Relaxed structures: CoAl5

One point defect at a time was put into CoAl5: Al vacancy (site 2 of 10); N interstitial. The perfect cell has 48 atoms. Its lattice was held, and the atoms relaxed.

CoAl5 (P3m1), spin-polarized, relaxed in r2SCAN (VASP):
{"group": "P3m1", "cell": {"a": 2.791, "c": 25.963}, "sites": [["Al", "1a", 0, 0, 0.1642], ["Al", "1a", 0, 0, 0.344], ["Al", "1a", 0, 0, 0.6623], ["Al", "1a", 0, 0, 0.8429], ["Al", "1a", 0, 0, 0.9839], ["Al", "1b", "1/3", "2/3", 0.2543], ["Al", "1b", "1/3", "2/3", 0.5733], ["Al", "1c", "2/3", "1/3", 0.0743], ["Al", "1c", "2/3", "1/3", 0.4324], ["Al", "1c", "2/3", "1/3", 0.7522], ["Co", "1a", 0, 0, 0.5027], ["Co", "1b", "1/3", "2/3", 0.9136]]}

CoAl5 (P3m1), spin-polarized, relaxed in PBEsol (VASP):
{"group": "P3m1", "cell": {"a": 2.805, "c": 26.017}, "sites": [["Al", "1a", 0, 0, 0.2475], ["Al", "1a", 0, 0, 0.5657], ["Al", "1a", 0, 0, 0.927], ["Al", "1b", "1/3", "2/3", 0.0179], ["Al", "1b", "1/3", "2/3", 0.1561], ["Al", "1b", "1/3", "2/3", 0.3382], ["Al", "1b", "1/3", "2/3", 0.6547], ["Al", "1b", "1/3", "2/3", 0.8362], ["Al", "1c", "2/3", "1/3", 0.4277], ["Al", "1c", "2/3", "1/3", 0.7453], ["Co", "1b", "1/3", "2/3", 0.4968], ["Co", "1c", "2/3", "1/3", 0.0869]]}

A neutral Al vacancy (site 2 of 10) in CoAl5 (P3m1), 48-atom cell, spin-polarized, relaxed in r2SCAN (VASP):
{"group": "P3m1", "cell": {"a": 5.582, "c": 25.963}, "sites": [["Al", "1a", 0, 0, 0.4251], ["Al", "1a", 0, 0, 0.7457], ["Al", "1b", "1/3", "2/3", 0.0108], ["Al", "1b", "1/3", "2/3", 0.3375], ["Al", "1b", "1/3", "2/3", 0.6559], ["Al", "1b", "1/3", "2/3", 0.8364], ["Al", "1c", "2/3", "1/3", 0.2449], ["Al", "1c", "2/3", "1/3", 0.5665], ["Al", "1c", "2/3", "1/3", 0.9277], ["Al", "3d", 0.0003, 0.5001, 0.7459], ["Al", "3d", 0.001, 0.5005, 0.4261], ["Al", "3d", 0.1647, 0.3295, 0.9262], ["Al", "3d", 0.1663, 0.3326, 0.5672], ["Al", "3d", 0.168, 0.3359, 0.2474], ["Al", "3d", 0.3334, 0.1667, 0.0196], ["Al", "3d", 0.3336, 0.1668, 0.6558], ["Al", "3d", 0.3337, 0.1669, 0.1569], ["Al", "3d", 0.3342, 0.1671, 0.8364], ["Al", "3d", 0.3342, 0.1671, 0.3361], ["Co", "1a", 0, 0, 0.0892], ["Co", "1b", "1/3", "2/3", 0.4972], ["Co", "3d", 0.0424, 0.5212, 0.0883], ["Co", "3d", 0.331, 0.1655, 0.4962]]}

A neutral Al vacancy (site 2 of 10) in CoAl5 (P3m1), 48-atom cell, spin-polarized, relaxed in PBEsol (VASP):
{"group": "P3m1", "cell": {"a": 5.609, "c": 26.017}, "sites": [["Al", "1a", 0, 0, 0.0133], ["Al", "1a", 0, 0, 0.3376], ["Al", "1a", 0, 0, 0.6547], ["Al", "1a", 0, 0, 0.8371], ["Al", "1b", "1/3", "2/3", 0.2448], ["Al", "1b", "1/3", "2/3", 0.5647], ["Al", "1b", "1/3", "2/3", 0.9293], ["Al", "1c", "2/3", "1/3", 0.4261], ["Al", "1c", "2/3", "1/3", 0.7454], ["Al", "3d", 0.0002, 0.5001, 0.6546], ["Al", "3d", 0.0004, 0.5002, 0.3364], ["Al", "3d", 0.0009, 0.5004, 0.8369], ["Al", "3d", 0.0019, 0.5009, 0.0213], ["Al", "3d", 0.0022, 0.5011, 0.1558], ["Al", "3d", 0.1663, 0.3326, 0.4271], ["Al", "3d", 0.1664, 0.3328, 0.7455], ["Al", "3d", 0.3307, 0.1653, 0.2467], ["Al", "3d", 0.3341, 0.167, 0.5654], ["Al", "3d", 0.3366, 0.1683, 0.9275], ["Co", "1a", 0, 0, 0.4967], ["Co", "1c", "2/3", "1/3", 0.0894], ["Co", "3d", 0.1489, 0.2979, 0.0885], ["Co", "3d", 0.5009, 0.0018, 0.4957]]}

A neutral N interstitial in CoAl5 (P3m1), 48-atom cell, spin-polarized, relaxed in r2SCAN (VASP):
{"group": "P3m1", "cell": {"a": 5.582, "c": 25.963}, "sites": [["Al", "1a", 0, 0, 0.4268], ["Al", "1a", 0, 0, 0.7453], ["Al", "1b", "1/3", "2/3", 0.0176], ["Al", "1b", "1/3", "2/3", 0.1571], ["Al", "1b", "1/3", "2/3", 0.338], ["Al", "1b", "1/3", "2/3", 0.6557], ["Al", "1b", "1/3", "2/3", 0.8333], ["Al", "1c", "2/3", "1/3", 0.2488], ["Al", "1c", "2/3", "1/3", 0.5677], ["Al", "1c", "2/3", "1/3", 0.9231], ["Al", "3d", 0, 0.5, 0.745], ["Al", "3d", 0.0007, 0.5003, 0.4268], ["Al", "3d", 0.1666, 0.3332, 0.5674], ["Al", "3d", 0.167, 0.334, 0.2487], ["Al", "3d", 0.1705, 0.3409, 0.9231], ["Al", "3d", 0.3327, 0.1663, 0.8354], ["Al", "3d", 0.3333, 0.1666, 0.6556], ["Al", "3d", 0.3334, 0.1667, 0.3383], ["Al", "3d", 0.3366, 0.1683, 0.1589], ["Al", "3d", 0.3378, 0.1689, 0.0177], ["Co", "1a", 0, 0, 0.0901], ["Co", "1b", "1/3", "2/3", 0.4973], ["Co", "3d", 0.3344, 0.1672, 0.4972], ["Co", "3d", 0.501, 0.0019, 0.0869], ["N", "1a", 0, 0, 0.9692]]}

A neutral N interstitial in CoAl5 (P3m1), 48-atom cell, spin-polarized, relaxed in PBEsol (VASP):
{"group": "P3m1", "cell": {"a": 5.609, "c": 26.017}, "sites": [["Al", "1a", 0, 0, 0.4278], ["Al", "1a", 0, 0, 0.7452], ["Al", "1b", "1/3", "2/3", 0.0187], ["Al", "1b", "1/3", "2/3", 0.1567], ["Al", "1b", "1/3", "2/3", 0.3383], ["Al", "1b", "1/3", "2/3", 0.6544], ["Al", "1b", "1/3", "2/3", 0.8333], ["Al", "1c", "2/3", "1/3", 0.2483], ["Al", "1c", "2/3", "1/3", 0.5658], ["Al", "1c", "2/3", "1/3", 0.9244], ["Al", "3d", 0.0005, 0.5003, 0.4278], ["Al", "3d", 0.1664, 0.3329, 0.5654], ["Al", "3d", 0.167, 0.334, 0.2484], ["Al", "3d", 0.1705, 0.341, 0.924], ["Al", "3d", 0.3329, 0.1665, 0.836], ["Al", "3d", 0.3334, 0.1667, 0.3388], ["Al", "3d", 0.3335, 0.1667, 0.6542], ["Al", "3d", 0.3366, 0.1683, 0.0199], ["Al", "3d", 0.3369, 0.1685, 0.1577], ["Al", "3d", 0.5, 0.0001, 0.7445], ["Co", "1a", 0, 0, 0.0907], ["Co", "1b", "1/3", "2/3", 0.4968], ["Co", "3d", 0.0009, 0.5005, 0.0874], ["Co", "3d", 0.3347, 0.1674, 0.4967], ["N", "1a", 0, 0, 0.9706]]}
